Relaxed structures: GaN

In GaN, every N atom was replaced by P or As. Each began in the structure of GaN, and the atoms and the lattice relaxed within its symmetry.

GaN (P42/mnm), relaxed in AM05 (VASP):
{"group": "P4_2/mnm", "cell": {"a": 5.468, "c": 3.179}, "sites": [["Ga", "4f", 0.1792, 0.1792, 0], ["N", "4g", 0.1826, 0.8174, 0]]}

GaN (P42/mnm), relaxed in LAK (VASP):
{"group": "P4_2/mnm", "cell": {"a": 5.536, "c": 3.216}, "sites": [["Ga", "4f", 0.1803, 0.1803, 0], ["N", "4g", 0.1817, 0.8183, 0]]}

GaAs (P42/mnm), relaxed in PBEsol (our DFT code):
{"group": "P4_2/mnm", "cell": {"a": 6.914, "c": 4.006}, "sites": [["As", "4g", 0.1822, 0.8178, 0], ["Ga", "4f", 0.176, 0.176, 0]]}

GaAs (P42/mnm), relaxed in AM05 (VASP):
{"group": "P4_2/mnm", "cell": {"a": 6.931, "c": 4.013}, "sites": [["As", "4g", 0.182, 0.818, 0], ["Ga", "4f", 0.1759, 0.1759, 0]]}

GaAs (P42/mnm), relaxed in LAK (VASP):
{"group": "P4_2/mnm", "cell": {"a": 7.033, "c": 4.072}, "sites": [["As", "4g", 0.1822, 0.8178, 0], ["Ga", "4f", 0.1758, 0.1758, 0]]}
